Relaxed structures: BaPbSn2O6

In BaPbSn2O6, every Sn atom was replaced by Ti, Zr or Hf. Each began in the structure of BaPbSn2O6, and the atoms and the lattice relaxed within its symmetry.

BaPbTi2O6 (Pmm2), held on the lattice of BaPbSn2O6, relaxed in PBEsol (VASP):
{"group": "Pmm2", "cell": {"a": 4.121, "b": 8.219, "c": 4.122}, "sites": [["Ba", "1a", 0, 0, 0.9514], ["O", "1c", 0.5, 0, 0.4773], ["O", "1d", 0.5, 0.5, 0.504], ["O", "2g", 0, 0.253, 0.4903], ["O", "2h", 0.5, 0.2451, 0.0015], ["Pb", "1b", 0, 0.5, 0.8427], ["Ti", "2h", 0.5, 0.2497, 0.4303]]}
